In5GeSeS3 (Cm)

In5GeSeS3 was built from Sc5GeS4 (I4/m) by replacing Sc by In, then replacing 25% of the S by Se in an ordered pattern.

Structure relaxed by r2SCAN in the program VASP. Relaxed separately: PBEsol (VASP) and the machine-learned potential PET-OMat-S.

Computing times, on virtual CPUs of a shared Intel Xeon server
Method | k-points | One run
r2SCAN (VASP) | 7×7×7 | not given
r2SCAN (GPAW) | 7×7×7 | 9 min on 8 CPUs
PBEsol (VASP) | 7×7×7 | not given
PET-OMat-S | n/a | under 1 s on 1 CPU
One run is the wall time to compute the 10-atom cell from scratch, at fixed geometry with those k-points, plus any analysis of its bands, orbitals and charges, which differs between methods.

The density of states is a broadened average over interpolated bands, and can be 20% or more from the value at the Fermi level itself.

The crystal is monoclinic (Cm). Its primitive cell in extended XYZ format, in Å:
10
Lattice="-4.4981 4.4974 2.8258 4.4981 -4.4974 2.8258 4.5151 4.5144 -2.8258" pbc="T T T"
Se 6.265 0.808 0
S -1.703 3.773 2.826
S 0.767 2.774 0
S 3.743 1.74 2.826
In -4.437 4.449 2.826
In 3.596 1.859 0
In 0.795 2.642 2.826
In 1.822 5.312 0
In 2.699 -0.785 2.826
Ge 4.529 4.498 0

Method | Volume per atom (Å³) | Bulk modulus (GPa) | Density of states within 0.4 eV of E_F (states/eV per atom)
r2SCAN | 22.95 | n/a | 0.24
PBEsol | 22.29 | n/a | 0.26
PET-OMat-S | 23.80 | 39 | n/a

It has no band gap in r2SCAN, and the states at the Fermi level are mainly In s and S p.

At 0 K, PET-OMat-S finds no imaginary vibration in a supercell of 80 atoms.